BeZnHgSe3 (Cm)

BeZnHgSe3 was built from BeCdHgTe3 (Cm; itself made from CdTe by substitution) by replacing Te by Se, then replacing Cd by Zn.

The geometry is from HSE06 (VASP, 450 eV cutoff) under symmetry constraints. Single-point runs followed with TM (VASP). Values from r2SCAN (VASP) and the machine-learned potential MACE-MPA-0 follow a separate relaxation.

Computing times, on virtual CPUs of a shared Intel Xeon server
Method | k-points | One run
HSE06 (VASP) | 4×4×3 | not given
r2SCAN (VASP) | 6×6×5 | not given
GLLB-SC (GPAW) | 6×6×5 | 98 s on 2 CPUs
TM (VASP) | 6×6×5 | not given
B3LYP (VASP) | 4×4×3 | not given
MACE-MPA-0 | n/a | under 1 s on 1 CPU
One run is the wall time to compute the 6-atom cell from scratch, at fixed geometry with those k-points, plus any analysis of its bands, orbitals and charges, which differs between methods. Semilocal runs correct the energies, forces and stresses of HSE06 (VASP) for a coarse k-mesh, and a single run's time leaves them out.

Spin-orbit coupling is left out of the properties listed below, though the crystal holds Hg. TM is Tao and Mo's meta-GGA, which comes from an expansion of the density matrix. TM typically makes a semiconductor's gap 1.0 eV too narrow. The HSE06 k-mesh is coarse, which can put its gap about 0.05 eV off.

The crystal is monoclinic (Cm). Its primitive cell in extended XYZ format, in Å:
6
Lattice="6.6365 -1.98 -0.0499 6.6365 1.98 -0.0499 -2.4519 0 5.1892" pbc="T T T"
Be 3.634 0 1.69
Zn 10.75 0 5.066
Se 5.799 0 1.166
Se 9.855 0 2.763
Se -0.063 0 5.048
Hg 7.287 0 3.377

Be has 4 Se at 2.21 to 2.31 Å; Zn has 4 Se at 2.46 to 2.47 Å; Hg has 4 Se at 2.64 to 2.66 Å.

At 0 K, MACE-MPA-0 finds no imaginary vibration in a supercell of 48 atoms.

Property | HSE06 | r2SCAN | MACE-MPA-0 | TM
Band gap (eV) | 1.81 | 1.28 | n/a | 1.06
Formation energy (eV/atom) | −0.670 | −0.644 | −0.547 | n/a
Volume per atom (Å³) | 22.65 | 22.61 | 23.32 | n/a
Bulk modulus (GPa) | n/a | n/a | 59 | n/a
Harmonic-mean electron mass (m_e) | n/a | 0.131 | n/a | 0.120
Harmonic-mean hole mass (m_e) | n/a | 0.31 | n/a | 0.28

In HSE06 the gap is direct; the valence edge is mainly Se p; the conduction edge is mainly Se s and Hg s.